Relaxed structures: HfZr2TiO8

In HfZr2TiO8, every Ti atom was replaced by Si, Ge or Sn. Each began in the structure of HfZr2TiO8, and the atoms and the lattice relaxed within its symmetry.

HfZr2TiO8 (P-42m), relaxed in vdW-DF3-opt2 (Quantum ESPRESSO):
{"group": "P-42m", "cell": {"a": 5.072, "c": 5.052}, "sites": [["Hf", "1c", 0, 0, 0.5], ["O", "4n", 0.2058, 0.2058, 0.2103], ["O", "4n", 0.2886, 0.2886, 0.7137], ["Ti", "1b", 0.5, 0.5, 0.5], ["Zr", "2e", 0, 0.5, 0]]}

HfZr2SiO8 (P-42m), relaxed in PBEsol (our DFT code):
{"group": "P-42m", "cell": {"a": 5.002, "c": 4.999}, "sites": [["Hf", "1c", 0, 0, 0.5], ["O", "4n", 0.1958, 0.1958, 0.1971], ["O", "4n", 0.3055, 0.3055, 0.6932], ["Si", "1b", 0.5, 0.5, 0.5], ["Zr", "2e", 0, 0.5, 0]]}

HfZr2SiO8 (P-42m), relaxed in vdW-DF3-opt2 (Quantum ESPRESSO):
{"group": "P-42m", "cell": {"a": 5.024, "c": 5.007}, "sites": [["Hf", "1c", 0, 0, 0.5], ["O", "4n", 0.195, 0.195, 0.1982], ["O", "4n", 0.3063, 0.3063, 0.6942], ["Si", "1b", 0.5, 0.5, 0.5], ["Zr", "2e", 0, 0.5, 0]]}

HfZr2GeO8 (P-42m), relaxed in r2SCAN (our DFT code):
{"group": "P-42m", "cell": {"a": 5.058, "c": 5.052}, "sites": [["Ge", "1b", 0.5, 0.5, 0.5], ["Hf", "1c", 0, 0, 0.5], ["O", "4n", 0.1987, 0.1987, 0.2005], ["O", "4n", 0.296, 0.296, 0.7025], ["Zr", "2e", 0, 0.5, 0]]}

HfZr2GeO8 (P-42m), relaxed in PBEsol (our DFT code):
{"group": "P-42m", "cell": {"a": 5.04, "c": 5.037}, "sites": [["Ge", "1b", 0.5, 0.5, 0.5], ["Hf", "1c", 0, 0, 0.5], ["O", "4n", 0.1998, 0.1998, 0.201], ["O", "4n", 0.294, 0.294, 0.7042], ["Zr", "2e", 0, 0.5, 0]]}

HfZr2GeO8 (P-42m), relaxed in vdW-DF3-opt2 (Quantum ESPRESSO):
{"group": "P-42m", "cell": {"a": 5.063, "c": 5.048}, "sites": [["Ge", "1b", 0.5, 0.5, 0.5], ["Hf", "1c", 0, 0, 0.5], ["O", "4n", 0.1987, 0.1987, 0.2019], ["O", "4n", 0.295, 0.295, 0.7051], ["Zr", "2e", 0, 0.5, 0]]}

HfZr2SnO8 (P-42m), relaxed in PBEsol (our DFT code):
{"group": "P-42m", "cell": {"a": 5.102, "c": 5.102}, "sites": [["Hf", "1c", 0, 0, 0.5], ["O", "4n", 0.2116, 0.2116, 0.2115], ["O", "4n", 0.275, 0.275, 0.7213], ["Sn", "1b", 0.5, 0.5, 0.5], ["Zr", "2e", 0, 0.5, 0]]}

HfZr2SnO8 (P-42m), relaxed in vdW-DF3-opt2 (Quantum ESPRESSO):
{"group": "P-42m", "cell": {"a": 5.134, "c": 5.11}, "sites": [["Hf", "1c", 0, 0, 0.5], ["O", "4n", 0.2093, 0.2093, 0.2151], ["O", "4n", 0.2771, 0.2771, 0.7265], ["Sn", "1b", 0.5, 0.5, 0.5], ["Zr", "2e", 0, 0.5, 0]]}

HfZr2SiO8 (P-42m), held on the lattice of HfZr2TiO8, relaxed in r2SCAN (our DFT code):
{"group": "P-42m", "cell": {"a": 5.07, "c": 5.062}, "sites": [["Hf", "1c", 0, 0, 0.5], ["O", "4n", 0.1934, 0.1934, 0.1957], ["O", "4n", 0.3085, 0.3085, 0.6908], ["Si", "1b", 0.5, 0.5, 0.5], ["Zr", "2e", 0, 0.5, 0]]}

HfZr2SiO8 (P-42m), held on the lattice of HfZr2TiO8, relaxed in PBEsol (our DFT code):
{"group": "P-42m", "cell": {"a": 5.048, "c": 5.043}, "sites": [["Hf", "1c", 0, 0, 0.5], ["O", "4n", 0.1947, 0.1947, 0.1961], ["O", "4n", 0.3065, 0.3065, 0.6924], ["Si", "1b", 0.5, 0.5, 0.5], ["Zr", "2e", 0, 0.5, 0]]}

HfZr2SiO8 (P-42m), held on the lattice of HfZr2TiO8, relaxed in vdW-DF3-opt2 (Quantum ESPRESSO):
{"group": "P-42m", "cell": {"a": 5.072, "c": 5.052}, "sites": [["Hf", "1c", 0, 0, 0.5], ["O", "4n", 0.1939, 0.1939, 0.1974], ["O", "4n", 0.3073, 0.3073, 0.6936], ["Si", "1b", 0.5, 0.5, 0.5], ["Zr", "2e", 0, 0.5, 0]]}
